Computed properties of SnPb2Si13 (P-42m)

SnPb2Si13 was built from SnGe2Si13 (P-42m; itself made from GeSi7 by substitution) by replacing Ge by Pb.

How was it computed?
The geometry is from r2SCAN (VASP, 520 eV cutoff) under symmetry constraints. Single-point runs followed with the hybrid HSE06 (VASP). Values from PBEsol (VASP) follow a separate relaxation.

Computing times, on virtual CPUs of a shared AMD EPYC server
Method | k-points | One run
r2SCAN (VASP) | 6×6×3 | not given
PBEsol (VASP) | 6×6×3 | not given
TASK (GPAW) | 6×6×3 | 12 min on 6 CPUs
B1WC (VASP) | 3×3×2 | not given
HSE06 (VASP) | 6×6×4 | not given
One run is the wall time to compute the 16-atom cell from scratch, at fixed geometry with those k-points, plus any analysis of its bands, orbitals and charges, which differs between methods. HSE06 (VASP) takes its exact exchange from every second k-point along each axis.

Spin-orbit coupling is left out of the properties listed below, though the crystal holds Pb.

What does the calculation predict?
Band gap (eV): r2SCAN gives 0.00, HSE06 gives 0.23, PBEsol gives 0.00
Formation energy (eV/atom): r2SCAN gives 0.186, PBEsol gives 0.188
Volume per atom (Å³): r2SCAN gives 22.91, PBEsol gives 22.79
Bulk modulus (GPa): r2SCAN gives 79, PBEsol gives 76
Shear modulus (GPa): r2SCAN gives 52, PBEsol gives 45
Debye temperature from elasticity (K): r2SCAN gives 415, PBEsol gives 386

It has no band gap in r2SCAN. The tight-binding model GFN1-xTB disagrees on the volume per atom, giving 24.59 Å³.

What is known of its stability?
At 0 K, PBEsol finds no imaginary vibration at the zone centre. In r2SCAN it is unstable against its elements.

Where are the atoms?
The crystal is tetragonal (P-42m). Its primitive cell in POSCAR format:
SnPb2Si13
1.0
5.667 0 0
0 5.667 0
0 0 11.4147
Si Pb Sn
13 2 1
Direct
0.2504 0.2504 0.1427
0 0.5 0.2565
0.5 0 0.2565
0.7327 0.2673 0.371
0.7496 0.7496 0.1427
0.2673 0.7327 0.371
0.2673 0.2673 0.629
0 0.5 0.7435
0.5 0.5 0.5
0.5 0 0.7435
0.7496 0.2504 0.8573
0.7327 0.7327 0.629
0.2504 0.7496 0.8573
0 0 0
0 0 0.5
0.5 0.5 0